Monoclinic TaNb2SbO10 from first principles

This crystal was built from TaNb2VO10 (Pm; itself made from Ta2O5 by substitution) by replacing V by Sb.

How was it computed?
r2SCAN: meta-GGA DFT (VASP), gave the structure
HSE06: hybrid DFT (VASP), at the r2SCAN geometry
PBEsol: plane-wave DFT (GPAW), relaxed for itself

Computing times, on virtual CPUs of a shared Intel Xeon server
Method | k-points | One run
r2SCAN (VASP) | 7×7×2 | not given
r2SCAN (GPAW) | 7×7×2 | 13 min on 8 CPUs
PBEsol (GPAW) | 7×7×2 | 3.2 min on 8 CPUs
TPSS (VASP) | 7×7×2 | not given
HSE06 (VASP) | 4×4×1 | not given
One run is the wall time to compute the 14-atom cell from scratch, at fixed geometry with those k-points, plus any analysis of its bands, orbitals and charges, which differs between methods.

Where are the atoms?
The crystal is monoclinic, Pm (No. 6), with a = 3.874 Å, b = 3.844 Å, c = 13.001 Å, β = 90.1°. Its sites are O 1b (0.000, 1/2, 0.8156), 1a (0.004, 0, 0.6854), 1a (0.004, 0, 0.3143), 1b (0.998, 1/2, 0.1898), 1a (0.491, 0, 0.1479), 1b (0.509, 1/2, 0.3530), 1b (0.513, 1/2, 0.6528), 1b (0.009, 1/2, 0.5004), 1a (0.996, 0, 0.0001), 1a (0.491, 0, 0.8532); Sb 1b (0.010, 1/2, 0.3512); Nb 1b (0.048, 1/2, 0.6427), 1a (0.956, 0, 0.1432); Ta 1a (0.973, 0, 0.8504).

What does the calculation predict?
Property | Method and value
Band gap (eV) | r2SCAN gives 1.91, HSE06 gives 2.97, PBEsol gives 1.43
Formation energy (eV/atom) | r2SCAN gives −2.599, PBEsol gives −2.398
Volume per atom (Å³) | r2SCAN gives 13.83, PBEsol gives 13.75
Harmonic-mean electron mass (m_e) | r2SCAN gives 0.687

In r2SCAN the gap is indirect; the valence edge is mainly O p; the conduction edge is mainly Sb s and O p. In GPAW, r2SCAN gives a band gap of 2.12 eV.

What is known of its stability?
At 0 K, the machine-learned potential MACE-MPA-0 finds no imaginary vibration in a supercell of 56 atoms.